Relaxed structures: GaAl3P3As

In GaAl3P3As, every As atom was replaced by N or Sb. Each began in the structure of GaAl3P3As, and the atoms and the lattice relaxed within its symmetry.

GaAl3P3As (Amm2), relaxed in HSE06 (our DFT code):
{"group": "Amm2", "cell": {"a": 3.908, "b": 7.816, "c": 11.046}, "sites": [["Al", "2b", 0.5, 0, 0.0001], ["Al", "4d", 0, 0.2445, 0.2521], ["As", "2a", 0, 0, 0.626], ["Ga", "2b", 0.5, 0, 0.4957], ["P", "2a", 0, 0, 0.1245], ["P", "4e", 0.5, 0.2495, 0.8747]]}

GaAl3P3As (Amm2), relaxed in AM05 (Quantum ESPRESSO):
{"group": "Amm2", "cell": {"a": 3.906, "b": 7.811, "c": 11.039}, "sites": [["Al", "2b", 0.5, 0, 0], ["Al", "4d", 0, 0.2441, 0.2522], ["As", "2a", 0, 0, 0.6258], ["Ga", "2b", 0.5, 0, 0.4956], ["P", "2a", 0, 0, 0.1243], ["P", "4e", 0.5, 0.25, 0.3749]]}

GaAl3P3As (Amm2), relaxed in BEEF-vdW (VASP):
{"group": "Amm2", "cell": {"a": 3.938, "b": 7.876, "c": 11.129}, "sites": [["Al", "2b", 0.5, 0, 0.9999], ["Al", "4d", 0, 0.2434, 0.2524], ["As", "2a", 0, 0, 0.627], ["Ga", "2b", 0.5, 0, 0.4956], ["P", "2a", 0, 0, 0.1242], ["P", "4e", 0.5, 0.249, 0.8743]]}

GaAl3P3As (Amm2), relaxed in r2SCAN+SOC (our DFT code):
{"group": "Amm2", "cell": {"a": 3.906, "b": 7.812, "c": 11.041}, "sites": [["Al", "2b", 0.5, 0, 0.0001], ["Al", "4d", 0, 0.2445, 0.2521], ["As", "2a", 0, 0, 0.6258], ["Ga", "2b", 0.5, 0, 0.4958], ["P", "2a", 0, 0, 0.1245], ["P", "4e", 0.5, 0.2498, 0.8748]]}

GaAl3P3N (Amm2), relaxed in PBEsol (VASP):
{"group": "Amm2", "cell": {"a": 3.711, "b": 7.414, "c": 10.314}, "sites": [["Al", "2b", 0.5, 0, 0.0036], ["Al", "4d", 0, 0.2161, 0.7357], ["Ga", "2b", 0.5, 0, 0.5163], ["N", "2a", 0, 0, 0.6292], ["P", "2a", 0, 0, 0.1336], ["P", "4e", 0.5, 0.2487, 0.8729]]}

GaAl3P3N (Amm2), relaxed in r2SCAN (our DFT code):
{"group": "Amm2", "cell": {"a": 3.72, "b": 7.41, "c": 10.347}, "sites": [["Al", "2b", 0.5, 0, 0.003], ["Al", "4d", 0, 0.2171, 0.736], ["Ga", "2b", 0.5, 0, 0.5163], ["N", "2a", 0, 0, 0.631], ["P", "2a", 0, 0, 0.1318], ["P", "4e", 0.5, 0.2485, 0.8729]]}

GaAl3P3N (Amm2), relaxed in BEEF-vdW (VASP):
{"group": "Amm2", "cell": {"a": 3.757, "b": 7.454, "c": 10.446}, "sites": [["Al", "2b", 0.5, 0, 0.003], ["Al", "4d", 0, 0.2182, 0.7367], ["Ga", "2b", 0.5, 0, 0.5156], ["N", "2a", 0, 0, 0.6328], ["P", "2a", 0, 0, 0.1309], ["P", "4e", 0.5, 0.2473, 0.8722]]}

GaAl3P3N (Amm2), relaxed in r2SCAN+SOC (our DFT code):
{"group": "Amm2", "cell": {"a": 3.72, "b": 7.409, "c": 10.348}, "sites": [["Al", "2b", 0.5, 0, 0.0029], ["Al", "4d", 0, 0.2172, 0.736], ["Ga", "2b", 0.5, 0, 0.5163], ["N", "2a", 0, 0, 0.631], ["P", "2a", 0, 0, 0.1318], ["P", "4e", 0.5, 0.2486, 0.8729]]}

GaAl3P3Sb (Amm2), relaxed in AM05 (Quantum ESPRESSO):
{"group": "Amm2", "cell": {"a": 3.984, "b": 7.98, "c": 11.269}, "sites": [["Al", "2b", 0.5, 0, 0.0006], ["Al", "4d", 0, 0.2338, 0.2568], ["Ga", "2b", 0.5, 0, 0.486], ["P", "2a", 0, 0, 0.1242], ["P", "4e", 0.5, 0.2498, 0.8746], ["Sb", "2a", 0, 0, 0.6263]]}

GaAl3P3Sb (Amm2), relaxed in BEEF-vdW (VASP):
{"group": "Amm2", "cell": {"a": 4.017, "b": 8.06, "c": 11.375}, "sites": [["Al", "2b", 0.5, 0, 0.001], ["Al", "4d", 0, 0.2337, 0.257], ["Ga", "2b", 0.5, 0, 0.4854], ["P", "2a", 0, 0, 0.1248], ["P", "4e", 0.5, 0.2487, 0.874], ["Sb", "2a", 0, 0, 0.6267]]}

GaAl3P3Sb (Amm2), relaxed in r2SCAN+SOC (our DFT code):
{"group": "Amm2", "cell": {"a": 3.987, "b": 7.991, "c": 11.283}, "sites": [["Al", "2b", 0.5, 0, 0.0008], ["Al", "4d", 0, 0.2341, 0.2568], ["Ga", "2b", 0.5, 0, 0.486], ["P", "2a", 0, 0, 0.1245], ["P", "4e", 0.5, 0.2497, 0.8745], ["Sb", "2a", 0, 0, 0.6261]]}

GaAl3P3Sb (Amm2), held on the lattice of GaAl3P3As, relaxed in HSE06 (our DFT code):
{"group": "Amm2", "cell": {"a": 3.908, "b": 7.816, "c": 11.046}, "sites": [["Al", "2b", 0.5, 0, 0.0008], ["Al", "4d", 0, 0.2333, 0.2572], ["Ga", "2b", 0.5, 0, 0.4854], ["P", "2a", 0, 0, 0.1238], ["P", "4e", 0.5, 0.2482, 0.8744], ["Sb", "2a", 0, 0, 0.6269]]}

GaAl3P3Sb (Amm2), held on the lattice of GaAl3P3As, relaxed in PBEsol (VASP):
{"group": "Amm2", "cell": {"a": 3.902, "b": 7.803, "c": 11.027}, "sites": [["Al", "2b", 0.5, 0, 0.0004], ["Al", "4d", 0, 0.2321, 0.2574], ["Ga", "2b", 0.5, 0, 0.4855], ["P", "2a", 0, 0, 0.123], ["P", "4e", 0.5, 0.2488, 0.8746], ["Sb", "2a", 0, 0, 0.6271]]}

GaAl3P3Sb (Amm2), held on the lattice of GaAl3P3As, relaxed in r2SCAN (our DFT code):
{"group": "Amm2", "cell": {"a": 3.906, "b": 7.813, "c": 11.041}, "sites": [["Al", "2b", 0.5, 0, 0.0005], ["Al", "4d", 0, 0.2329, 0.2572], ["Ga", "2b", 0.5, 0, 0.4858], ["P", "2a", 0, 0, 0.1234], ["P", "4e", 0.5, 0.249, 0.8745], ["Sb", "2a", 0, 0, 0.627]]}

GaAl3P3Sb (Amm2), held on the lattice of GaAl3P3As, relaxed in BEEF-vdW (VASP):
{"group": "Amm2", "cell": {"a": 3.938, "b": 7.876, "c": 11.129}, "sites": [["Al", "2b", 0.5, 0, 0.0007], ["Al", "4d", 0, 0.2324, 0.2574], ["Ga", "2b", 0.5, 0, 0.4852], ["P", "2a", 0, 0, 0.1237], ["P", "4e", 0.5, 0.2478, 0.874], ["Sb", "2a", 0, 0, 0.6275]]}

GaAl3P3Sb (Amm2), held on the lattice of GaAl3P3As, relaxed in r2SCAN+SOC (our DFT code):
{"group": "Amm2", "cell": {"a": 3.906, "b": 7.812, "c": 11.041}, "sites": [["Al", "2b", 0.5, 0, 0.0006], ["Al", "4d", 0, 0.233, 0.2572], ["Ga", "2b", 0.5, 0, 0.4857], ["P", "2a", 0, 0, 0.1236], ["P", "4e", 0.5, 0.2488, 0.8745], ["Sb", "2a", 0, 0, 0.6269]]}
